Relaxed structures: Mg3Nb6O11

Biaxial strain was applied to Mg3Nb6O11 in the (0001) plane. Positive strain is tensile. The atoms and the rest of the lattice relaxed, so that the only stress is the imposed one.

Mg3Nb6O11 (P-3m1), relaxed in HSE06 (VASP):
{"group": "P-3m1", "cell": {"a": 6.024, "c": 7.44}, "sites": [["Mg", "1a", 0, 0, 0], ["Mg", "2d", "1/3", "2/3", 0.0761], ["Nb", "6i", 0.1541, 0.3083, 0.6524], ["O", "2d", "1/3", "2/3", 0.811], ["O", "3f", 0, 0.5, 0.5], ["O", "6i", 0.1558, 0.3115, 0.1746]]}

Mg3Nb6O11 (P-3m1), -0.75% biaxial strain in the (0001) plane, relaxed in HSE06 (VASP):
{"group": "P-3m1", "cell": {"a": 5.979, "c": 7.481}, "sites": [["Mg", "1a", 0, 0, 0], ["Mg", "2d", "1/3", "2/3", 0.0748], ["Nb", "6i", 0.1543, 0.3086, 0.6525], ["O", "2d", "1/3", "2/3", 0.8119], ["O", "3f", 0, 0.5, 0.5], ["O", "6i", 0.1561, 0.3122, 0.1746]]}

Mg3Nb6O11 (P-3m1), -0.75% biaxial strain in the (0001) plane, relaxed in PBEsol (VASP):
{"group": "P-3m1", "cell": {"a": 5.97, "c": 7.503}, "sites": [["Mg", "1a", 0, 0, 0], ["Mg", "2d", "1/3", "2/3", 0.0754], ["Nb", "6i", 0.1553, 0.3105, 0.6526], ["O", "2d", "1/3", "2/3", 0.8138], ["O", "3f", 0, 0.5, 0.5], ["O", "6i", 0.1561, 0.3122, 0.1748]]}

Mg3Nb6O11 (P-3m1), -0.75% biaxial strain in the (0001) plane, relaxed in r2SCAN (VASP):
{"group": "P-3m1", "cell": {"a": 6.001, "c": 7.503}, "sites": [["Mg", "1a", 0, 0, 0], ["Mg", "2d", "1/3", "2/3", 0.075], ["Nb", "6i", 0.1545, 0.309, 0.6531], ["O", "2d", "1/3", "2/3", 0.8136], ["O", "3f", 0, 0.5, 0.5], ["O", "6i", 0.1563, 0.3125, 0.1731]]}

Mg3Nb6O11 (P-3m1), -1.5% biaxial strain in the (0001) plane, relaxed in HSE06 (VASP):
{"group": "P-3m1", "cell": {"a": 5.933, "c": 7.523}, "sites": [["Mg", "1a", 0, 0, 0], ["Mg", "2d", "1/3", "2/3", 0.0735], ["Nb", "6i", 0.1545, 0.309, 0.6526], ["O", "2d", "1/3", "2/3", 0.8129], ["O", "3f", 0, 0.5, 0.5], ["O", "6i", 0.1564, 0.3128, 0.1746]]}

Mg3Nb6O11 (P-3m1), -1.5% biaxial strain in the (0001) plane, relaxed in PBEsol (VASP):
{"group": "P-3m1", "cell": {"a": 5.925, "c": 7.548}, "sites": [["Mg", "1a", 0, 0, 0], ["Mg", "2d", "1/3", "2/3", 0.0741], ["Nb", "6i", 0.1555, 0.311, 0.6527], ["O", "2d", "1/3", "2/3", 0.815], ["O", "3f", 0, 0.5, 0.5], ["O", "6i", 0.1564, 0.3128, 0.1749]]}

Mg3Nb6O11 (P-3m1), -1.5% biaxial strain in the (0001) plane, relaxed in r2SCAN (VASP):
{"group": "P-3m1", "cell": {"a": 5.955, "c": 7.546}, "sites": [["Mg", "1a", 0, 0, 0], ["Mg", "2d", "1/3", "2/3", 0.0737], ["Nb", "6i", 0.1547, 0.3094, 0.6532], ["O", "2d", "1/3", "2/3", 0.8146], ["O", "3f", 0, 0.5, 0.5], ["O", "6i", 0.1566, 0.3131, 0.1731]]}

Mg3Nb6O11 (P-3m1), -2.25% biaxial strain in the (0001) plane, relaxed in HSE06 (VASP):
{"group": "P-3m1", "cell": {"a": 5.888, "c": 7.567}, "sites": [["Mg", "1a", 0, 0, 0], ["Mg", "2d", "1/3", "2/3", 0.0722], ["Nb", "6i", 0.1547, 0.3094, 0.6527], ["O", "2d", "1/3", "2/3", 0.814], ["O", "3f", 0, 0.5, 0.5], ["O", "6i", 0.1567, 0.3134, 0.1746]]}

Mg3Nb6O11 (P-3m1), -2.25% biaxial strain in the (0001) plane, relaxed in PBEsol (VASP):
{"group": "P-3m1", "cell": {"a": 5.88, "c": 7.595}, "sites": [["Mg", "1a", 0, 0, 0], ["Mg", "2d", "1/3", "2/3", 0.0729], ["Nb", "6i", 0.1558, 0.3116, 0.6529], ["O", "2d", "1/3", "2/3", 0.8162], ["O", "3f", 0, 0.5, 0.5], ["O", "6i", 0.1567, 0.3134, 0.175]]}

Mg3Nb6O11 (P-3m1), -2.25% biaxial strain in the (0001) plane, relaxed in r2SCAN (VASP):
{"group": "P-3m1", "cell": {"a": 5.91, "c": 7.591}, "sites": [["Mg", "1a", 0, 0, 0], ["Mg", "2d", "1/3", "2/3", 0.0725], ["Nb", "6i", 0.1549, 0.3099, 0.6534], ["O", "2d", "1/3", "2/3", 0.8157], ["O", "3f", 0, 0.5, 0.5], ["O", "6i", 0.1569, 0.3137, 0.1731]]}

Mg3Nb6O11 (P-3m1), -2.25% biaxial strain in the (0001) plane, other dimensions held, relaxed in HSE06 (VASP):
{"group": "P-3m1", "cell": {"a": 5.888, "c": 7.44}, "sites": [["Mg", "1a", 0, 0, 0], ["Mg", "2d", "1/3", "2/3", 0.0732], ["Nb", "6i", 0.1547, 0.3094, 0.6533], ["O", "2d", "1/3", "2/3", 0.8139], ["O", "3f", 0, 0.5, 0.5], ["O", "6i", 0.1569, 0.3139, 0.1728]]}

Mg3Nb6O11 (P-3m1), -2.25% biaxial strain in the (0001) plane, other dimensions held, relaxed in PBEsol (VASP):
{"group": "P-3m1", "cell": {"a": 5.88, "c": 7.459}, "sites": [["Mg", "1a", 0, 0, 0], ["Mg", "2d", "1/3", "2/3", 0.0739], ["Nb", "6i", 0.1557, 0.3114, 0.6536], ["O", "2d", "1/3", "2/3", 0.8159], ["O", "3f", 0, 0.5, 0.5], ["O", "6i", 0.1569, 0.3139, 0.1729]]}

Mg3Nb6O11 (P-3m1), -2.25% biaxial strain in the (0001) plane, other dimensions held, relaxed in r2SCAN (VASP):
{"group": "P-3m1", "cell": {"a": 5.91, "c": 7.461}, "sites": [["Mg", "1a", 0, 0, 0], ["Mg", "2d", "1/3", "2/3", 0.0736], ["Nb", "6i", 0.1549, 0.3098, 0.654], ["O", "2d", "1/3", "2/3", 0.8155], ["O", "3f", 0, 0.5, 0.5], ["O", "6i", 0.1571, 0.3142, 0.1712]]}
